Relaxed structures: WRh4

In WRh4, every Rh atom was replaced by Ni, Cu or Pd. Each began in the structure of WRh4, and the atoms and the lattice relaxed within its symmetry.

WNi4 (I4/mmm), spin-polarized, relaxed in PBEsol (our DFT code):
{"group": "I4/mmm", "cell": {"a": 2.593, "c": 17.067}, "sites": [["Ni", "4e", 0, 0, 0.2041], ["Ni", "4e", 0, 0, 0.3923], ["W", "2a", 0, 0, 0]]}

WNi4 (I4/mmm), spin-polarized, relaxed in LDA (VASP):
{"group": "I4/mmm", "cell": {"a": 2.571, "c": 16.867}, "sites": [["Ni", "4e", 0, 0, 0.2042], ["Ni", "4e", 0, 0, 0.3916], ["W", "2a", 0, 0, 0]]}

WCu4 (I4/mmm), relaxed in LDA (VASP):
{"group": "I4/mmm", "cell": {"a": 2.569, "c": 18.082}, "sites": [["Cu", "4e", 0, 0, 0.2036], ["Cu", "4e", 0, 0, 0.3906], ["W", "2a", 0, 0, 0]]}

WPd4 (I4/mmm), relaxed in PBEsol (our DFT code):
{"group": "I4/mmm", "cell": {"a": 2.744, "c": 19.532}, "sites": [["Pd", "4e", 0, 0, 0.2], ["Pd", "4e", 0, 0, 0.403], ["W", "2a", 0, 0, 0]]}

WPd4 (I4/mmm), relaxed in LDA (VASP):
{"group": "I4/mmm", "cell": {"a": 2.722, "c": 19.387}, "sites": [["Pd", "4e", 0, 0, 0.2001], ["Pd", "4e", 0, 0, 0.4027], ["W", "2a", 0, 0, 0]]}

WPd4 (I4/mmm), relaxed in HSE06 (our DFT code):
{"group": "I4/mmm", "cell": {"a": 2.755, "c": 19.706}, "sites": [["Pd", "4e", 0, 0, 0.1991], ["Pd", "4e", 0, 0, 0.4041], ["W", "2a", 0, 0, 0]]}

WNi4 (I4/mmm), held on the lattice of WRh4, spin-polarized, relaxed in r2SCAN (our DFT code):
{"group": "I4/mmm", "cell": {"a": 2.718, "c": 19.164}, "sites": [["Ni", "4e", 0, 0, 0.2044], ["Ni", "4e", 0, 0, 0.3983], ["W", "2a", 0, 0, 0]]}

WNi4 (I4/mmm), held on the lattice of WRh4, spin-polarized, relaxed in PBEsol (our DFT code):
{"group": "I4/mmm", "cell": {"a": 2.705, "c": 19.055}, "sites": [["Ni", "4e", 0, 0, 0.2049], ["Ni", "4e", 0, 0, 0.4006], ["W", "2a", 0, 0, 0]]}

WNi4 (I4/mmm), held on the lattice of WRh4, spin-polarized, relaxed in LDA (VASP):
{"group": "I4/mmm", "cell": {"a": 2.687, "c": 18.939}, "sites": [["Ni", "4e", 0, 0, 0.2049], ["Ni", "4e", 0, 0, 0.4005], ["W", "2a", 0, 0, 0]]}
